Relaxed structures: La2Cu3AuAs4

One point defect at a time was put into La2Cu3AuAs4: As-on-Cu antisite (4-fold site); As vacancy (site 1 of 3); La vacancy. The perfect cell has 40 atoms. Its lattice was held, and the atoms relaxed.

La2Cu3AuAs4 (P-4m2), relaxed in PBEsol:
{"group": "P-4m2", "cell": {"a": 4.382, "c": 9.706}, "sites": [["As", "1c", 0.5, 0.5, 0.5], ["As", "1d", 0, 0, 0.5], ["As", "2g", 0, 0.5, 0.8562], ["Au", "1b", 0.5, 0.5, 0], ["Cu", "1a", 0, 0, 0], ["Cu", "2g", 0, 0.5, 0.6141], ["La", "2g", 0, 0.5, 0.2574]]}

La2Cu3AuAs4 (P-4m2), relaxed in r2SCAN:
{"group": "P-4m2", "cell": {"a": 4.44, "c": 9.778}, "sites": [["As", "1c", 0.5, 0.5, 0.5], ["As", "1d", 0, 0, 0.5], ["As", "2g", 0, 0.5, 0.8555], ["Au", "1b", 0.5, 0.5, 0], ["Cu", "1a", 0, 0, 0], ["Cu", "2g", 0, 0.5, 0.6126], ["La", "2g", 0, 0.5, 0.2586]]}

A neutral As-on-Cu antisite (4-fold site) in La2Cu3AuAs4 (P-4m2), 40-atom cell, relaxed in PBEsol:
{"group": "I-4m2", "cell": {"a": 8.765, "c": 19.412}, "sites": [["As", "2a", 0, 0, 0], ["As", "2c", 0, 0.5, 0.25], ["As", "2d", 0, 0.5, 0.75], ["As", "4e", 0, 0, 0.2514], ["As", "8h", 0.2481, 0.2519, 0.25], ["As", "8i", 0, 0.2488, 0.4299], ["As", "8i", 0, 0.2813, 0.9233], ["Au", "8g", 0.2401, 0.2401, 0], ["Cu", "2b", 0, 0, 0.5], ["Cu", "4f", 0, 0.5, 0.0051], ["Cu", "8i", 0, 0.2502, 0.8045], ["Cu", "8i", 0, 0.2525, 0.3086], ["La", "8i", 0, 0.2426, 0.1286], ["La", "8i", 0, 0.2466, 0.6284]]}

A neutral As-on-Cu antisite (4-fold site) in La2Cu3AuAs4 (P-4m2), 40-atom cell, relaxed in r2SCAN:
{"group": "I-4m2", "cell": {"a": 8.879, "c": 19.556}, "sites": [["As", "2a", 0, 0, 0], ["As", "2c", 0, 0.5, 0.25], ["As", "2d", 0, 0.5, 0.75], ["As", "4e", 0, 0, 0.2508], ["As", "8h", 0.2484, 0.2516, 0.25], ["As", "8i", 0, 0.2485, 0.4294], ["As", "8i", 0, 0.2832, 0.9232], ["Au", "8g", 0.2383, 0.2383, 0], ["Cu", "2b", 0, 0, 0.5], ["Cu", "4f", 0, 0.5, 0.0052], ["Cu", "8i", 0, 0.2509, 0.8042], ["Cu", "8i", 0, 0.2524, 0.3076], ["La", "8i", 0, 0.243, 0.1293], ["La", "8i", 0, 0.2464, 0.629]]}

A neutral As vacancy (site 1 of 3) in La2Cu3AuAs4 (P-4m2), 40-atom cell, relaxed in PBEsol:
{"group": "I-4m2", "cell": {"a": 8.765, "c": 19.412}, "sites": [["As", "2d", 0, 0.5, 0.75], ["As", "4e", 0, 0, 0.2484], ["As", "8h", 0.2375, 0.2625, 0.25], ["As", "8i", 0, 0.2492, 0.5732], ["As", "8i", 0, 0.2527, 0.0721], ["Au", "2a", 0, 0, 0], ["Au", "2b", 0, 0, 0.5], ["Au", "4f", 0, 0.5, 0.5024], ["Cu", "8g", 0.2486, 0.2486, 0], ["Cu", "8i", 0, 0.2497, 0.6956], ["Cu", "8i", 0, 0.254, 0.1926], ["La", "8i", 0, 0.247, 0.3714], ["La", "8i", 0, 0.2539, 0.869]]}

A neutral As vacancy (site 1 of 3) in La2Cu3AuAs4 (P-4m2), 40-atom cell, relaxed in r2SCAN:
{"group": "I-4m2", "cell": {"a": 8.879, "c": 19.556}, "sites": [["As", "2d", 0, 0.5, 0.75], ["As", "4e", 0, 0, 0.2487], ["As", "8h", 0.2339, 0.2661, 0.25], ["As", "8i", 0, 0.2487, 0.5736], ["As", "8i", 0, 0.2533, 0.0721], ["Au", "2a", 0, 0, 0], ["Au", "2b", 0, 0, 0.5], ["Au", "4f", 0, 0.5, 0.5039], ["Cu", "8g", 0.2461, 0.2461, 0], ["Cu", "8i", 0, 0.2495, 0.1922], ["Cu", "8i", 0, 0.2496, 0.6965], ["La", "8i", 0, 0.2474, 0.3715], ["La", "8i", 0, 0.2549, 0.8673]]}

A neutral La vacancy in La2Cu3AuAs4 (P-4m2), 40-atom cell, relaxed in PBEsol:
39
Lattice="0 8.7646 0 -8.7646 0 0 4.3823 4.3823 9.706" pbc="T T T"
Au -6.653 2.191 0.02
Au -2.112 2.191 0.02
Cu -4.382 4.456 0.038
Au -6.485 6.573 0.012
Au -2.28 6.573 0.012
Cu -4.382 8.69 0.038
Cu 0 0.154 0.067
Cu 0 4.228 0.067
As -6.577 4.38 1.378
As -2.188 4.38 1.378
As -6.577 8.767 1.378
As -2.188 8.767 1.378
La -4.382 2.191 2.448
La 0 6.573 2.426
La -4.382 6.573 2.501
Cu -6.573 4.386 3.735
Cu -2.191 4.386 3.735
Cu -6.573 8.761 3.735
Cu -2.191 8.761 3.735
As -6.564 2.191 4.811
As -2.2 2.191 4.811
As 0 4.4 4.816
As 0 8.747 4.816
As -4.382 4.358 4.865
As -2.166 6.573 4.865
As 2.166 6.573 4.865
As -4.382 8.789 4.865
Cu -4.382 6.573 5.923
Cu 0 10.956 5.876
Cu 0 6.573 6.011
Cu -4.382 10.956 6.011
La -2.184 4.372 7.229
La 2.184 4.372 7.229
La -2.184 8.775 7.229
La 2.184 8.775 7.229
As 0 10.956 8.213
As -4.382 6.573 8.259
As 0 6.573 8.385
As -4.382 10.956 8.392
